Computed properties of CaLa2SiO6 (R-3)

This crystal was modelled from MgLa2GeO6 (R3) by replacing Ge by Si, then replacing Mg by Ca.

The geometry is from r2SCAN (our DFT code, 500 eV cutoff) under symmetry constraints. Single-point runs followed with the hybrid HSE06 (our DFT code). Values from PBEsol (our DFT code) and the machine-learned potential MACE-MPA-0 follow a separate relaxation.

Computing times, on virtual CPUs of a shared AMD EPYC server
Method | k-points | One run
r2SCAN (our DFT code) | 6×6×6 | 35 s on 1 CPU
PBEsol (our DFT code) | 6×6×6 | 25 s on 1 CPU
LAK (VASP) | 6×6×6 | not given
SCAN0 (VASP) | 4×4×4 | not given
HSE06 (our DFT code) | 4×4×4 | 39 s on 1 CPU
HSE06+BSE (VASP) | 5×5×5 | not given
MACE-MPA-0 | n/a | under 1 s on 1 CPU
One run is the wall time to compute the 10-atom cell from scratch, at fixed geometry with those k-points, plus any analysis of its bands, orbitals and charges, which differs between methods. The time of a method with +BSE in its name includes its semilocal bands and screening, but not the run whose gap it borrows.

data_CaLa2SiO6
_symmetry_space_group_name_H-M 'R-3'
_symmetry_Int_Tables_number 148
_cell_length_a 5.662
_cell_length_b 5.662
_cell_length_c 13.376
_cell_angle_alpha 90
_cell_angle_beta 90
_cell_angle_gamma 120
loop_
_atom_site_label
_atom_site_fract_x
_atom_site_fract_y
_atom_site_fract_z
O1 0.2641 0.3781 0.0892
Ca1 0 0 0
Si1 0 0 0.5
La1 0 0 0.2547

Ca has 6 O at 2.24 Å; Si has 6 O at 1.80 Å.

Property | Method and value
Band gap (eV) | r2SCAN gives 4.72, HSE06 gives 6.03, PBEsol gives 4.22
Formation energy (eV/atom) | r2SCAN gives −3.412, PBEsol gives −3.237, MACE-MPA-0 gives −3.281
Volume per atom (Å³) | r2SCAN gives 12.38, PBEsol gives 12.21, MACE-MPA-0 gives 12.58
Mean static permittivity | r2SCAN gives 23.9, PBEsol gives 24.6
Bulk modulus (GPa) | PBEsol gives 154, MACE-MPA-0 gives 140
Harmonic-mean electron mass (m_e) | r2SCAN gives 3.140
Harmonic-mean hole mass (m_e) | r2SCAN gives 1.51, PBEsol gives 1.45
Mean electronic permittivity | r2SCAN gives 4.34, PBEsol gives 4.73
Shear modulus (GPa) | PBEsol gives 56, MACE-MPA-0 gives 50

In r2SCAN the gap is indirect; the valence edge is mainly O p; the conduction edge is mainly La f and La d.

At 0 K, r2SCAN finds no imaginary vibration at the zone centre.